SrCaPbFeO6 (F-43m)

SrCaPbFeO6 was modelled from SrCaZrFeO6 (F-43m) by replacing Zr by Pb.

Method
The geometry is from PBE (VASP, 520 eV cutoff) under symmetry constraints. Single-point runs followed with MS2 (GPAW). Values from the machine-learned potential PET-OMat-S follow a separate relaxation.

Computing times, on virtual CPUs of a shared server
Method | k-points | One run
PBE (VASP) | 7×7×7 | not given
MS2 (GPAW) | 7×7×7 | 4 min on 8 CPUs
PET-OMat-S | n/a | under 1 s on 1 CPU
One run is the wall time to compute the 10-atom cell from scratch, at fixed geometry with those k-points, plus any analysis of its bands, orbitals and charges, which differs between methods.

A machine-learned potential finds that this structure, once disturbed, distorts and gains at least 104 meV per atom. The density of states is a broadened average over interpolated bands, and can be 20% or more from the value at the Fermi level itself. The orbitals' densities at the program's own Fermi level add up to more than the PBE density of states. Two such values in three are over 10% too low, and some by half. PBE often misses the gap of magnetic compounds like this one. Bulk SrCaPbFeO6 was computed with parallel spins. At its relaxed geometry under PBE, one antiparallel start ends within 15 meV per magnetic atom, so the true order is left open.

Structure
The crystal is cubic (F-43m). Its primitive cell in extended XYZ format, in Å:
10
Lattice="0 4.0535 4.0535 4.0535 0 4.0535 4.0535 4.0535 0" pbc="T T T"
O 1.893 4.054 4.054
O 6.214 4.054 4.054
O 4.054 1.893 4.054
O 4.054 6.214 4.054
O 4.054 4.054 1.893
O 4.054 4.054 6.214
Ca 2.027 2.027 2.027
Fe 0 0 0
Sr 6.08 6.08 6.08
Pb 4.054 4.054 4.054

Properties
Formation energy (eV/atom): PBE gives −1.714
Spin moment per atom (μB): PBE gives 0.35, MS2 gives 0.34
Volume per atom (Å³): PBE gives 13.32, PET-OMat-S gives 13.44
Density of states at E_F (states/eV per atom): PBE gives 0.19, MS2 gives 0.10

It has no band gap in PBE, and the states at the Fermi level are mainly Fe d and O p.

Stability
At 0 K, PET-OMat-S finds it unstable, with imaginary vibration at the zone centre (down to 205i cm⁻¹).